Crystal record: MoW2S4Se2 (P-3m1)

MoW2S4Se2 was modelled from MoSn2S4Se2 (P-3m1; itself made from SnS2 by substitution) by replacing Sn by W.

How was it computed?
VASP relaxed the cell in r2SCAN+rVV10, with PBE PAW potentials (S, Se, Mo_sv, W_sv), a 450 eV cutoff, Gaussian smearing of 0.1 eV.

Computing times, on virtual CPUs of a shared Intel Xeon server
Method | k-points | One run
r2SCAN+rVV10 (VASP) | 9×9×2 | 3.3 min on 2 CPUs
MS1 (VASP) | 9×9×2 | 3.4 min on 1 CPU
HSE06 (VASP) | 5×5×1 | 4.8 min on 6 CPUs
One run is the wall time to compute the 9-atom cell from scratch, at fixed geometry with those k-points, plus any analysis of its bands, orbitals and charges, which differs between methods.

A machine-learned potential finds that this structure, once disturbed, distorts and gains at least 119 meV per atom. The formation energy's elemental references include the S8 molecule. The density of states is a broadened average over interpolated bands, and can be 20% or more from the value at the Fermi level itself.

Where are the atoms?
The crystal is trigonal, P-3m1 (No. 164), with a = 3.254 Å, c = 18.554 Å. Its sites are S 2d (1/3, 2/3, 0.2631), 2d (2/3, 1/3, 0.4174); Se 2d (2/3, 1/3, 0.0885); Mo 1b (0, 0, 1/2); W 2c (0, 0, 0.1816).

What does the calculation predict?
Formation energy (eV/atom): r2SCAN+rVV10 gives −0.582
Volume per atom (Å³): r2SCAN+rVV10 gives 18.90
Density of states at E_F (states/eV per atom): r2SCAN+rVV10 gives 0.38

It has no band gap in r2SCAN+rVV10, and the states at the Fermi level are mainly W d, Mo d and S p.